Relaxed structures: MoFe2B4

Films of MoFe2B4 with (001) faces were cut to different thicknesses. Each has the bulk's composition, and bare surfaces. The in-plane lattice was held at the bulk's, and all atoms relaxed.

The (001) surface of MoFe2B4 (Immm), 6.3 Å film, spin-polarized, relaxed in PBE (GPAW):
7
Lattice="3.0987 0 0 0 2.9829 0 0 0 17.6434" pbc="T T F"
Fe 1.549 1.491 6.523
B 0 0 6.87
B 0 1.491 7.877
Mo 1.549 0 8.822
B 0 1.491 9.767
B 0 0 10.773
Fe 1.549 1.491 11.121

The (001) surface of MoFe2B4 (Immm), 12.6 Å film, spin-polarized, relaxed in PBE (GPAW):
14
Lattice="3.0987 0 0 0 2.9829 0 0 0 23.947" pbc="T T F"
Fe 1.549 1.491 6.523
B 0 0 6.868
B 0 1.491 7.878
Mo 1.549 0 8.831
B 0 1.491 9.75
B 0 0 10.733
Fe 1.549 1.491 11.144
Fe 0 0 12.803
B 1.549 1.491 13.214
B 1.549 0 14.197
Mo 0 1.491 15.116
B 1.549 0 16.069
B 1.549 1.491 17.079
Fe 0 0 17.424

The (001) surface of MoFe2B4 (Immm), 18.9 Å film, spin-polarized, relaxed in PBE (GPAW):
21
Lattice="3.0987 0 0 0 2.9829 0 0 0 30.2506" pbc="T T F"
Fe 1.549 1.491 6.521
B 0 0 6.868
B 0 1.491 7.878
Mo 1.549 0 8.83
B 0 1.491 9.751
B 0 0 10.732
Fe 1.549 1.491 11.143
Fe 0 0 12.803
B 1.549 1.491 13.211
B 1.549 0 14.197
Mo 0 1.491 15.125
B 1.549 0 16.053
B 1.549 1.491 17.039
Fe 0 0 17.448
Fe 1.549 1.491 19.108
B 0 0 19.518
B 0 1.491 20.499
Mo 1.549 0 21.42
B 0 1.491 22.373
B 0 0 23.382
Fe 1.549 1.491 23.729
